Hexagonal BaSrV2O6 from first principles

The starting structure is that of BaRhO3 (P63/mmc), with Rh replaced by V, and the Ba on one of its sites replaced by Sr.

VASP relaxed the atoms and the lattice in PBE+U, with PBE PAW potentials (O, V_pv, Sr_sv, Ba_sv_GW), a 520 eV cutoff, Gaussian smearing of 0.05 eV, U = 3.25 eV on V d and 5×5×3 k-points along the computed cell's own vectors. r2SCAN was run once at that geometry, with no U, from the same starting spins. The spins are collinear and spin–orbit coupling is left out, so no moment has an orbital part. An atom's moment is the part within a sphere round it, so the atoms' moments needn't add up to the cell's. In a test, such moments on V to Ni lay typically 0.2 to 0.4 μB from measured ordered moments. In a test, a search of spin orders like the one below ended with antiparallel spins for three in four known antiferromagnets, and with parallel ones for seven in eight ferromagnets.

Computing times, on virtual CPUs of a shared server
Method | k-points | Work | Runs | Total CPU time
PBE+U (VASP) | 5×5×3 | 1 cell of 20 atoms, relaxed | 8 | 93 min
r2SCAN (VASP) | 5×5×3 | 1 cell of 20 atoms, fixed geometry | 1 | 35 min
A total includes any relaxation, mostly from another method's geometry, and further runs for band edges, spin states, other properties or references, whose cells and meshes can differ.

A machine-learned potential finds that the relaxed structure, once disturbed, distorts and gains about 13 meV per atom or more. The PBE+U formation energy is against the pure elements, each relaxed by the same method but with no U on V. It includes the fitted corrections of Wang et al. (2021) that the Materials Project uses: −0.687 eV for each O and −1.700 eV for each V. In a test on known compounds, such values lay typically 0.05 eV per atom from measured enthalpies, and over 0.18 in one case of ten. It doesn't show whether the crystal is stable against other compounds.

The crystal is hexagonal (P63/mmc). Its 20-atom cell in POSCAR format:
BaSrV2O6
1.0
5.7088 0 0
-2.8544 4.9439 0
0 0 9.2504
O V Sr Ba
12 4 2 2
Direct
0.3573 0.1786 0.25
0.1786 0.3573 0.75
0.1786 0.8214 0.75
0.8214 0.1786 0.25
0.8214 0.6427 0.25
0.6427 0.8214 0.75
0 0.5 0
0.5 0 0.5
0 0.5 0.5
0.5 0 0
0.5 0.5 0
0.5 0.5 0.5
0.6667 0.3333 0.3853
0.3333 0.6667 0.8853
0.3333 0.6667 0.6147
0.6667 0.3333 0.1147
0 0 0
0 0 0.5
0.3333 0.6667 0.25
0.6667 0.3333 0.75

Spin moments in μB, in the same order of atoms:
PBE+U: 0.00 0.00 0.00 0.00 0.00 0.00 0.00 0.00 0.00 0.00 0.00 0.00 0.92 0.92 −0.92 −0.92 0.00 0.00 0.00 0.00
r2SCAN: 0.00 0.00 0.00 0.00 0.00 0.00 0.00 0.00 0.00 0.00 0.00 0.00 0.72 0.72 −0.72 −0.72 0.00 0.00 0.00 0.00

Property | Method and value
Net spin moment of the 20-atom cell | PBE+U gives 0.00 μB, r2SCAN gives 0.00 μB
Formation energy | PBE+U gives −2.854 eV/atom
Volume | PBE+U gives 13.05 Å³ per atom

In PBE+U the state given has antiparallel spins that cancel, and a gap at the computed k-points. Its spins started with sizes of 3 μB on V. The crystal was first relaxed from a start with parallel spins, and two other patterns of signs were then tried at that geometry. The lower lay 11 meV per atom of V below the first state, so it was relaxed in its turn and is the one given. The first had parallel spins, with a net moment of 4.00 μB for this cell. An order that wasn't tried may lie lower. The relaxation kept the symmetry of the atoms and their starting spins. Any distortions of under 0.02 Å were then averaged out.